Relaxed structures: PtSeTe

In PtSeTe, one Se atom in 9 was replaced by Cl, As or Br. All runs used one cell of 27 atoms, in which the atoms and the lattice relaxed.

PtSeTe (P3m1), relaxed in PBE+D3(BJ) (VASP):
{"group": "P3m1", "cell": {"a": 3.922, "c": 4.912}, "sites": [["Pt", "1c", "2/3", "1/3", 0.9908], ["Se", "1b", "1/3", "2/3", 0.7359], ["Te", "1a", 0, 0, 0.2732]]}

Cl substituting for Se in PtSeTe (P3m1), 1 in 9, relaxed in PBE+D3(BJ) (VASP):
{"group": "R3m", "cell": {"a": 11.756, "c": 14.849}, "sites": [["Cl", "3a", 0, 0, 0.8745], ["Pt", "9b", 0.1066, 0.5533, 0.4467], ["Pt", "9b", 0.1108, 0.2216, 0.113], ["Pt", "9b", 0.111, 0.222, 0.4476], ["Se", "3a", 0, 0, 0.1992], ["Se", "3a", 0, 0, 0.5331], ["Se", "18c", 0, 0.334, 0.5313], ["Te", "9b", 0.221, 0.1105, 0.3534], ["Te", "9b", 0.221, 0.1105, 0.6877], ["Te", "9b", 0.2219, 0.4438, 0.6867]]}

As substituting for Se in PtSeTe (P3m1), 1 in 9, relaxed in PBE+D3(BJ) (VASP):
{"group": "R3m", "cell": {"a": 11.758, "c": 14.667}, "sites": [["As", "3a", 0, 0, 0.8637], ["Pt", "9b", 0.1104, 0.5552, 0.448], ["Pt", "9b", 0.1107, 0.5553, 0.1151], ["Pt", "9b", 0.1109, 0.2218, 0.1137], ["Se", "3a", 0, 0, 0.1991], ["Se", "3a", 0, 0, 0.5337], ["Se", "18c", 0.001, 0.3335, 0.8662], ["Te", "9b", 0.2176, 0.1088, 0.0165], ["Te", "9b", 0.2202, 0.1101, 0.6884], ["Te", "9b", 0.2216, 0.1108, 0.3536]]}

Br substituting for Se in PtSeTe (P3m1), 1 in 9, relaxed in PBE+D3(BJ) (VASP):
{"group": "R3m", "cell": {"a": 11.777, "c": 14.914}, "sites": [["Br", "3a", 0, 0, 0.2093], ["Pt", "9b", 0.1062, 0.5531, 0.7796], ["Pt", "9b", 0.1109, 0.2218, 0.4465], ["Pt", "9b", 0.111, 0.222, 0.7808], ["Se", "3a", 0, 0, 0.5325], ["Se", "3a", 0, 0, 0.8659], ["Se", "18c", 0.0004, 0.3336, 0.1975], ["Te", "9b", 0.2211, 0.1105, 0.6871], ["Te", "9b", 0.2216, 0.1108, 0.0207], ["Te", "9b", 0.2219, 0.4438, 0.021]]}
